Relaxed structures: InGa2AlO6

In InGa2AlO6, one Ga atom in 8 (4-fold site) was replaced by Zn or Pb. All runs used one cell of 40 atoms, in which the atoms and the lattice relaxed.

Zn substituting for Ga (4-fold site) in InGa2AlO6 (Cm), 1 in 8, spin-polarized, relaxed in PBEsol:
40
Lattice="4.7611 1.536 5.7751 -6.2042 4.6161 0.0058 -1.445 -6.1602 5.7891" pbc="T T T"
In -1.425 -0.001 1.165
O -6.421 3.073 1.567
Al -4.646 3.098 1.857
O -2.884 3.069 2.55
O -2.895 -0.006 2.564
O 1.355 0.005 3.136
O -4.894 1.534 3.233
Ga -2.99 -1.553 3.926
Ga -2.99 1.551 3.922
Ga -3.007 4.618 3.909
O -1.086 -1.598 4.324
O -1.088 1.589 4.327
O -7.243 -0.01 4.352
Ga 0.006 -3.075 4.632
Zn 0.041 -0.004 4.617
Ga 0.002 3.068 4.628
O -3.439 -3.098 5.021
O -3.42 0 5.008
O 2.794 1.533 5.012
O -3.448 3.095 5.016
O 0.459 -3.086 6.47
O -5.726 -1.545 6.452
O 0.438 -0.003 6.545
O 0.457 3.079 6.467
In -2.864 -3.086 6.934
In -2.86 -0.002 6.921
In -2.873 3.074 6.931
O -1.654 -4.624 7.337
O -1.659 -1.542 7.344
O -1.658 1.538 7.347
Al 0.116 -4.639 7.645
Al 0.109 -1.556 7.65
Al 0.109 1.546 7.653
O 1.865 -1.558 8.338
O -4.317 0.015 8.34
O -0.14 -3.089 9.011
O -0.138 -0.01 9.03
Ga 1.767 -3.092 9.702
O -2.489 -1.542 10.124
Ga -1.436 -0.01 10.41
